Relaxed structures: LaCuO3

In LaCuO3, one La atom in 6 was replaced by Ba, Nd or Hf. All runs used one cell of 30 atoms, in which the atoms and the lattice relaxed.

Ba substituting for La in LaCuO3 (Ama2), 1 in 6, spin-polarized, relaxed in PBEsol:
30
Lattice="-5.3919 0.039 4.0593 5.3936 6.3996 2.0943 -5.3964 6.3641 -1.9735" pbc="T T T"
O -5.298 4.312 0
O -2.783 4.306 0.008
O -0.084 8.505 0.103
La -1.355 10.659 0.112
O -2.574 8.539 0.213
O -5.487 8.565 0.222
Cu -6.726 7.348 0.64
Cu -4.039 5.434 0.655
Cu 1.35 5.456 0.659
Cu -1.334 7.366 0.749
O -8.058 6.301 1.391
O -5.387 6.382 1.53
O -2.697 6.379 1.56
O 0.018 6.382 1.574
O 2.684 6.398 1.554
O -2.53 2.111 1.878
La -6.737 4.289 2.061
La -1.351 4.295 2.076
La 1.35 8.513 2.142
O -5.313 10.616 2.103
O -2.799 10.617 2.09
La -4.048 8.474 2.173
Cu -4.056 11.78 2.673
O -5.337 4.425 4.048
O -0.173 8.509 3.966
Ba -4.043 2.089 4.11
O -2.746 4.422 4.059
O -2.643 8.562 4.168
Cu -1.38 7.38 4.687
O -0.044 6.355 5.466

Nd substituting for La in LaCuO3 (Ama2), 1 in 6, spin-polarized, relaxed in PBEsol:
30
Lattice="-5.3879 -0.0212 3.9475 5.3873 6.2883 1.9392 -5.3886 6.3112 -2.0083" pbc="T T T"
O -2.646 8.375 -0.189
O -5.304 4.178 -0.054
O -2.779 4.191 -0.062
La -1.35 10.517 -0.056
Cu -4.046 5.331 0.55
Cu -1.365 7.248 0.489
Cu -6.745 7.267 0.548
Cu 1.35 5.317 0.56
O -5.388 6.3 1.399
O -2.704 6.302 1.388
O -0.011 6.294 1.382
O 2.707 6.288 1.407
O -8.106 6.342 1.471
O -0.084 2.059 1.82
La -4.043 8.375 1.907
La 1.344 8.353 1.92
O -2.781 10.52 1.893
O -5.421 2.094 2.017
O -2.654 2.106 2.003
La -6.728 4.22 1.961
La -1.352 4.215 1.952
Cu -4.041 11.654 2.533
O -5.478 8.377 3.834
O -2.577 8.356 3.839
Nd -4.038 2.058 3.942
O -5.271 4.124 3.904
O -2.806 4.125 3.896
O 0.08 4.223 3.887
Cu -1.321 7.244 4.528
O 0.029 6.312 5.431

Hf substituting for La in LaCuO3 (Ama2), 1 in 6, spin-polarized, relaxed in PBEsol:
30
Lattice="-5.3651 -0.0355 3.9002 5.3515 6.2414 1.8751 -5.3666 6.2962 -2.0087" pbc="T T T"
O -2.73 8.335 -0.338
O -2.758 4.132 -0.079
La -1.36 10.47 -0.101
Cu -1.409 7.205 0.36
Cu -4.033 5.282 0.505
Cu 1.341 5.252 0.513
Cu -6.732 7.242 0.507
O 2.712 6.234 1.338
O -5.367 6.26 1.335
O -2.713 6.27 1.324
O -0.053 6.253 1.255
O -8.099 6.397 1.517
O -0.079 2.041 1.677
La -4.037 8.342 1.797
La 1.323 8.261 1.825
O 0.069 10.345 1.808
O -2.78 10.502 1.835
La -6.691 4.194 1.926
La -1.352 4.182 1.911
O -5.306 2.093 2.093
O -2.723 2.103 2.093
Cu -4.027 11.638 2.507
O -5.487 8.329 3.687
O -2.537 8.285 3.706
O -2.838 3.964 3.839
O 0.058 4.257 3.824
Hf -4.02 2.118 3.863
O -5.208 3.948 3.872
Cu -1.28 7.202 4.471
O 0.092 6.349 5.436
